Relaxed structures: LiNbTe2

In LiNbTe2, one Nb atom in 8 was replaced by Ti, V or Zr. All runs used one cell of 32 atoms, in which the atoms and the lattice relaxed.

LiNbTe2 (P63/mmc), relaxed in r2SCAN:
{"group": "P6_3/mmc", "cell": {"a": 3.792, "c": 14.749}, "sites": [["Li", "2a", 0, 0, 0], ["Nb", "2b", 0, 0, 0.25], ["Te", "4f", "1/3", "2/3", 0.6297]]}

LiNbTe2 (P63/mmc), relaxed in r2SCAN+D3(BJ)-ATM:
{"group": "P6_3/mmc", "cell": {"a": 3.771, "c": 14.601}, "sites": [["Li", "2a", 0, 0, 0], ["Nb", "2b", 0, 0, 0.25], ["Te", "4f", "1/3", "2/3", 0.1284]]}

Ti substituting for Nb in LiNbTe2 (P63/mmc), 1 in 8, spin-polarized, relaxed in r2SCAN:
{"group": "P-6m2", "cell": {"a": 7.615, "c": 14.647}, "sites": [["Li", "2g", 0, 0, 0.2491], ["Li", "6n", 0.005, 0.5025, 0.2475], ["Nb", "1b", 0, 0, 0.5], ["Nb", "3j", 0.5005, 0.001, 0], ["Nb", "3k", 0.5002, 0.0004, 0.5], ["Te", "2h", "1/3", "2/3", 0.3798], ["Te", "2i", "2/3", "1/3", 0.1208], ["Te", "6n", 0.1652, 0.3303, 0.1197], ["Te", "6n", 0.3335, 0.1668, 0.3793], ["Ti", "1a", 0, 0, 0]]}

Ti substituting for Nb in LiNbTe2 (P63/mmc), 1 in 8, spin-polarized, relaxed in PBEsol:
{"group": "P-6m2", "cell": {"a": 7.475, "c": 14.57}, "sites": [["Li", "2g", 0, 0, 0.2487], ["Li", "6n", 0.0055, 0.5027, 0.247], ["Nb", "1b", 0, 0, 0.5], ["Nb", "3j", 0.5006, 0.0012, 0], ["Nb", "3k", 0.5003, 0.0006, 0.5], ["Te", "2h", "1/3", "2/3", 0.379], ["Te", "2i", "2/3", "1/3", 0.1217], ["Te", "6n", 0.165, 0.3299, 0.1202], ["Te", "6n", 0.3335, 0.1668, 0.3784], ["Ti", "1a", 0, 0, 0]]}

Ti substituting for Nb in LiNbTe2 (P63/mmc), 1 in 8, spin-polarized, relaxed in r2SCAN+D3(BJ)-ATM:
{"group": "P-6m2", "cell": {"a": 7.572, "c": 14.495}, "sites": [["Li", "2g", 0, 0, 0.2492], ["Li", "6n", 0.005, 0.5025, 0.2477], ["Nb", "1b", 0, 0, 0.5], ["Nb", "3j", 0.5006, 0.0012, 0], ["Nb", "3k", 0.5003, 0.0005, 0.5], ["Te", "2h", "1/3", "2/3", 0.3785], ["Te", "2i", "2/3", "1/3", 0.1222], ["Te", "6n", 0.1651, 0.3302, 0.1209], ["Te", "6n", 0.3335, 0.1668, 0.378], ["Ti", "1a", 0, 0, 0]]}

V substituting for Nb in LiNbTe2 (P63/mmc), 1 in 8, relaxed in r2SCAN:
{"group": "P-6m2", "cell": {"a": 7.57, "c": 14.721}, "sites": [["Li", "2g", 0, 0, 0.2522], ["Li", "6n", 0.0026, 0.5013, 0.2483], ["Nb", "1b", 0, 0, 0.5], ["Nb", "3j", 0.5004, 0.0008, 0], ["Nb", "3k", 0.0001, 0.5001, 0.5], ["Te", "2h", "1/3", "2/3", 0.3791], ["Te", "2i", "2/3", "1/3", 0.1208], ["Te", "6n", 0.1627, 0.3253, 0.1179], ["Te", "6n", 0.3338, 0.1669, 0.3794], ["V", "1a", 0, 0, 0]]}

V substituting for Nb in LiNbTe2 (P63/mmc), 1 in 8, relaxed in PBEsol:
{"group": "P-6m2", "cell": {"a": 7.429, "c": 14.654}, "sites": [["Li", "2g", 0, 0, 0.2522], ["Li", "6n", 0.0028, 0.5014, 0.2481], ["Nb", "1b", 0, 0, 0.5], ["Nb", "3j", 0.5008, 0.0017, 0], ["Nb", "3k", 0.0002, 0.5001, 0.5], ["Te", "2h", "1/3", "2/3", 0.3785], ["Te", "2i", "2/3", "1/3", 0.1217], ["Te", "6n", 0.1622, 0.3244, 0.1182], ["Te", "6n", 0.3339, 0.1669, 0.3787], ["V", "1a", 0, 0, 0]]}

V substituting for Nb in LiNbTe2 (P63/mmc), 1 in 8, relaxed in r2SCAN+D3(BJ)-ATM:
{"group": "P-6m2", "cell": {"a": 7.526, "c": 14.574}, "sites": [["Li", "2g", 0, 0, 0.252], ["Li", "6n", 0.0028, 0.5014, 0.2483], ["Nb", "1b", 0, 0, 0.5], ["Nb", "3j", 0.5005, 0.0009, 0], ["Nb", "3k", 0.0002, 0.5001, 0.5], ["Te", "2h", "1/3", "2/3", 0.3779], ["Te", "2i", "2/3", "1/3", 0.1221], ["Te", "6n", 0.1626, 0.3252, 0.119], ["Te", "6n", 0.3338, 0.1669, 0.3781], ["V", "1a", 0, 0, 0]]}

Zr substituting for Nb in LiNbTe2 (P63/mmc), 1 in 8, relaxed in r2SCAN:
{"group": "P-6m2", "cell": {"a": 7.644, "c": 14.675}, "sites": [["Li", "2g", 0, 0, 0.2464], ["Li", "6n", 0.0031, 0.5015, 0.2486], ["Nb", "1b", 0, 0, 0.5], ["Nb", "3j", 0.0008, 0.5004, 0], ["Nb", "3k", 0.5003, 0.0005, 0.5], ["Te", "2h", "1/3", "2/3", 0.3805], ["Te", "2i", "2/3", "1/3", 0.1198], ["Te", "6n", 0.1694, 0.3389, 0.1228], ["Te", "6n", 0.3332, 0.1666, 0.3797], ["Zr", "1a", 0, 0, 0]]}

Zr substituting for Nb in LiNbTe2 (P63/mmc), 1 in 8, relaxed in PBEsol:
{"group": "P-6m2", "cell": {"a": 7.51, "c": 14.564}, "sites": [["Li", "2g", 0, 0, 0.2463], ["Li", "6n", 0.0023, 0.5012, 0.2486], ["Nb", "1b", 0, 0, 0.5], ["Nb", "3j", 0.0021, 0.501, 0], ["Nb", "3k", 0.5003, 0.0005, 0.5], ["Te", "2h", "1/3", "2/3", 0.3795], ["Te", "2i", "2/3", "1/3", 0.1203], ["Te", "6n", 0.1695, 0.3389, 0.1237], ["Te", "6n", 0.3331, 0.1666, 0.3788], ["Zr", "1a", 0, 0, 0]]}

Zr substituting for Nb in LiNbTe2 (P63/mmc), 1 in 8, relaxed in r2SCAN+D3(BJ)-ATM:
{"group": "P-6m2", "cell": {"a": 7.599, "c": 14.527}, "sites": [["Li", "2g", 0, 0, 0.2465], ["Li", "6n", 0.0026, 0.5013, 0.2487], ["Nb", "1b", 0, 0, 0.5], ["Nb", "3j", 0.0008, 0.5004, 0], ["Nb", "3k", 0.5003, 0.0005, 0.5], ["Te", "2h", "1/3", "2/3", 0.3792], ["Te", "2i", "2/3", "1/3", 0.1211], ["Te", "6n", 0.1694, 0.3388, 0.1241], ["Te", "6n", 0.3332, 0.1666, 0.3784], ["Zr", "1a", 0, 0, 0]]}
